Relaxed structures: CaSnO3

Biaxial strain was applied to CaSnO3 in the (0001) plane. Positive strain is tensile. The atoms and the rest of the lattice relaxed, so that the only stress is the imposed one.

CaSnO3 (R-3), relaxed in LDA (SIESTA):
{"group": "R-3", "cell": {"a": 5.501, "c": 15.007}, "sites": [["Ca", "6c", 0, 0, 0.1369], ["O", "18f", 0.0235, 0.634, 0.922], ["Sn", "6c", 0, 0, 0.3478]]}

CaSnO3 (R-3), -2% biaxial strain in the (0001) plane, relaxed in r2SCAN (our DFT code):
{"group": "R-3", "cell": {"a": 5.392, "c": 15.58}, "sites": [["Ca", "6c", 0, 0, 0.1394], ["O", "18f", 0.0188, 0.3864, 0.9243], ["Sn", "6c", 0, 0, 0.3445]]}

CaSnO3 (R-3), -2% biaxial strain in the (0001) plane, relaxed in PBEsol (our DFT code):
{"group": "R-3", "cell": {"a": 5.394, "c": 15.516}, "sites": [["Ca", "6c", 0, 0, 0.1392], ["O", "18f", 0.0198, 0.3862, 0.9235], ["Sn", "6c", 0, 0, 0.345]]}

CaSnO3 (R-3), -2% biaxial strain in the (0001) plane, relaxed in LDA (SIESTA):
{"group": "R-3", "cell": {"a": 5.391, "c": 15.31}, "sites": [["Ca", "6c", 0, 0, 0.1388], ["O", "18f", 0.0228, 0.3878, 0.9223], ["Sn", "6c", 0, 0, 0.3466]]}

CaSnO3 (R-3), -1% biaxial strain in the (0001) plane, relaxed in r2SCAN (our DFT code):
{"group": "R-3", "cell": {"a": 5.447, "c": 15.438}, "sites": [["Ca", "6c", 0, 0, 0.1384], ["O", "18f", 0.0192, 0.3876, 0.9241], ["Sn", "6c", 0, 0, 0.345]]}

CaSnO3 (R-3), -1% biaxial strain in the (0001) plane, relaxed in PBEsol (our DFT code):
{"group": "R-3", "cell": {"a": 5.449, "c": 15.371}, "sites": [["Ca", "6c", 0, 0, 0.1383], ["O", "18f", 0.0202, 0.6329, 0.9234], ["Sn", "6c", 0, 0, 0.3455]]}

CaSnO3 (R-3), -1% biaxial strain in the (0001) plane, relaxed in LDA (SIESTA):
{"group": "R-3", "cell": {"a": 5.446, "c": 15.156}, "sites": [["Ca", "6c", 0, 0, 0.1378], ["O", "18f", 0.0232, 0.6344, 0.9221], ["Sn", "6c", 0, 0, 0.3472]]}

CaSnO3 (R-3), +1% biaxial strain in the (0001) plane, relaxed in r2SCAN (our DFT code):
{"group": "R-3", "cell": {"a": 5.557, "c": 15.168}, "sites": [["Ca", "6c", 0, 0, 0.1368], ["O", "18f", 0.0199, 0.3894, 0.9239], ["Sn", "6c", 0, 0, 0.346]]}

CaSnO3 (R-3), +1% biaxial strain in the (0001) plane, relaxed in PBEsol (our DFT code):
{"group": "R-3", "cell": {"a": 5.559, "c": 15.097}, "sites": [["Ca", "6c", 0, 0, 0.1367], ["O", "18f", 0.0209, 0.389, 0.9232], ["Sn", "6c", 0, 0, 0.3465]]}

CaSnO3 (R-3), +1% biaxial strain in the (0001) plane, relaxed in LDA (SIESTA):
{"group": "R-3", "cell": {"a": 5.556, "c": 14.865}, "sites": [["Ca", "6c", 0, 0, 0.1361], ["O", "18f", 0.0238, 0.6338, 0.9219], ["Sn", "6c", 0, 0, 0.3484]]}

CaSnO3 (R-3), +2% biaxial strain in the (0001) plane, relaxed in r2SCAN (our DFT code):
{"group": "R-3", "cell": {"a": 5.612, "c": 15.041}, "sites": [["Ca", "6c", 0, 0, 0.136], ["O", "18f", 0.0202, 0.6302, 0.9238], ["Sn", "6c", 0, 0, 0.3465]]}

CaSnO3 (R-3), +2% biaxial strain in the (0001) plane, relaxed in PBEsol (our DFT code):
{"group": "R-3", "cell": {"a": 5.614, "c": 14.968}, "sites": [["Ca", "6c", 0, 0, 0.1359], ["O", "18f", 0.0212, 0.3896, 0.9231], ["Sn", "6c", 0, 0, 0.347]]}

CaSnO3 (R-3), +2% biaxial strain in the (0001) plane, relaxed in LDA (SIESTA):
{"group": "R-3", "cell": {"a": 5.611, "c": 14.728}, "sites": [["Ca", "6c", 0, 0, 0.1354], ["O", "18f", 0.0241, 0.3904, 0.9218], ["Sn", "6c", 0, 0, 0.3489]]}

CaSnO3 (R-3), +2% biaxial strain in the (0001) plane, other dimensions held, relaxed in r2SCAN (our DFT code):
{"group": "R-3", "cell": {"a": 5.612, "c": 15.301}, "sites": [["Ca", "6c", 0, 0, 0.1365], ["O", "18f", 0.0197, 0.6299, 0.9245], ["Sn", "6c", 0, 0, 0.3457]]}

CaSnO3 (R-3), +2% biaxial strain in the (0001) plane, other dimensions held, relaxed in PBEsol (our DFT code):
{"group": "R-3", "cell": {"a": 5.614, "c": 15.232}, "sites": [["Ca", "6c", 0, 0, 0.1365], ["O", "18f", 0.0207, 0.3893, 0.9237], ["Sn", "6c", 0, 0, 0.3462]]}

CaSnO3 (R-3), +2% biaxial strain in the (0001) plane, other dimensions held, relaxed in LDA (SIESTA):
{"group": "R-3", "cell": {"a": 5.611, "c": 15.007}, "sites": [["Ca", "6c", 0, 0, 0.1363], ["O", "18f", 0.0236, 0.3902, 0.9225], ["Sn", "6c", 0, 0, 0.348]]}
